Monoclinic Fe2Ni5 from first principles

The starting structure is that of Ni (Fm-3m), with 2/7 of the Ni replaced by Fe in one ordered arrangement.

How was it computed?
We optimised the atoms and lattice with plane-wave PBEsol in VASP, keeping the symmetry. For comparison we relaxed it with the machine-learned potential SevenNet-l3i5.

Computing times, on virtual CPUs of a shared server
Method | k-points | One run
PBEsol (VASP) | 16×16×5 | 4 min on 16 CPUs
SevenNet-l3i5 | n/a | 1.3 s on 1 CPU
One run is the wall time to compute the 7-atom cell from scratch, at fixed geometry with those k-points, plus any analysis of its bands, orbitals and charges, which differs between methods.

The density of states is a broadened average over interpolated bands, and can be 20% or more from the value at the Fermi level itself. The spins were started parallel, and another order may lie lower.

Where are the atoms?
The crystal is monoclinic (C2/m). Its primitive cell in POSCAR format:
Fe2Ni5
1.0
-1.2304 -4.0883 0
1.2304 -4.0883 0
0 0.7406 7.3769
Fe Ni
2 5
Direct
0.9278 0.9278 0.7115
0.0722 0.0722 0.2885
0.6435 0.6435 0.5739
0.2143 0.2143 0.86
0.5 0.5 0
0.7857 0.7857 0.14
0.3565 0.3565 0.4261

What does the calculation predict?
Formation energy (eV/atom): PBEsol gives −0.040, SevenNet-l3i5 gives −0.078
Spin moment per atom (μB): PBEsol gives 1.17
Volume per atom (Å³): PBEsol gives 10.60, SevenNet-l3i5 gives 10.98
Bulk modulus (GPa): SevenNet-l3i5 gives 155
Density of states at E_F (states/eV per atom): PBEsol gives 1.07

It has no band gap in PBEsol, and the states at the Fermi level are mainly Ni d and Fe d.

What is known of its stability?
At 0 K, SevenNet-l3i5 finds no imaginary vibration in a supercell of 28 atoms.